Relaxed structures: Si7C

In Si7C, one C atom in 4 was replaced by N, F or P. All runs used one cell of 32 atoms, in which the atoms and the lattice relaxed.

N substituting for C in Si7C (P-43m), 1 in 4, relaxed in PBE (VASP):
{"group": "I-43m", "cell": {"a": 10.385}, "sites": [["C", "6b", 0, 0, 0.5], ["N", "2a", 0, 0, 0], ["Si", "8c", 0.1128, 0.1128, 0.8872], ["Si", "24g", 0.0008, 0.2496, 0.2496], ["Si", "24g", 0.112, 0.3875, 0.6125]]}

F substituting for C in Si7C (P-43m), 1 in 4, relaxed in PBE (VASP):
{"group": "R3m", "cell": {"a": 14.91, "c": 9.18}, "sites": [["C", "9b", 0.0024, 0.5012, 0.7522], ["F", "3a", 0, 0, 0.6541], ["Si", "3a", 0, 0, 0.4723], ["Si", "9b", 0.0019, 0.501, 0.536], ["Si", "9b", 0.0868, 0.1736, 0.4075], ["Si", "9b", 0.0928, 0.1857, 0.1543], ["Si", "9b", 0.1712, 0.0856, 0.0958], ["Si", "9b", 0.2192, 0.4385, 0.5276], ["Si", "18c", 0.0052, 0.2604, 0.7444], ["Si", "18c", 0.0939, 0.4059, 0.1551]]}

P substituting for C in Si7C (P-43m), 1 in 4, relaxed in PBE (VASP):
{"group": "I-43m", "cell": {"a": 10.497}, "sites": [["C", "6b", 0, 0, 0.5], ["P", "2a", 0, 0, 0], ["Si", "8c", 0.1319, 0.1319, 0.8681], ["Si", "24g", 0.0027, 0.2555, 0.2555], ["Si", "24g", 0.11, 0.11, 0.3885]]}
